Relaxed structures: Cs2NiO2

In Cs2NiO2, one Ni atom in 5 was replaced by Li, Ga or Pt. All runs used one cell of 25 atoms, in which the atoms and the lattice relaxed.

Li substituting for Ni in Cs2NiO2 (I4/mmm), 1 in 5, spin-polarized, relaxed in PBEsol (VASP):
{"group": "I4/m", "cell": {"a": 9.629, "c": 13.551}, "sites": [["Cs", "4e", 0, 0, 0.3515], ["Cs", "16i", 0.0978, 0.292, 0.1514], ["Li", "2a", 0, 0, 0], ["Ni", "8h", 0.0974, 0.3035, 0.5], ["O", "4e", 0, 0, 0.1314], ["O", "16i", 0.0979, 0.3031, 0.3763]]}

Ga substituting for Ni in Cs2NiO2 (I4/mmm), 1 in 5, spin-polarized, relaxed in PBEsol (VASP):
{"group": "I4/m", "cell": {"a": 9.698, "c": 13.548}, "sites": [["Cs", "4e", 0, 0, 0.3523], ["Cs", "16i", 0.1071, 0.3151, 0.1529], ["Ga", "2a", 0, 0, 0], ["Ni", "8h", 0.1132, 0.3036, 0.5], ["O", "4e", 0, 0, 0.1245], ["O", "16i", 0.1096, 0.3017, 0.3748]]}

Pt substituting for Ni in Cs2NiO2 (I4/mmm), 1 in 5, spin-polarized, relaxed in PBEsol (VASP):
{"group": "I4/m", "cell": {"a": 9.755, "c": 13.475}, "sites": [["Cs", "4e", 0, 0, 0.3558], ["Cs", "16i", 0.102, 0.3031, 0.149], ["Ni", "8h", 0.1012, 0.3011, 0.5], ["O", "4e", 0, 0, 0.1366], ["O", "16i", 0.1006, 0.3009, 0.3751], ["Pt", "2a", 0, 0, 0]]}
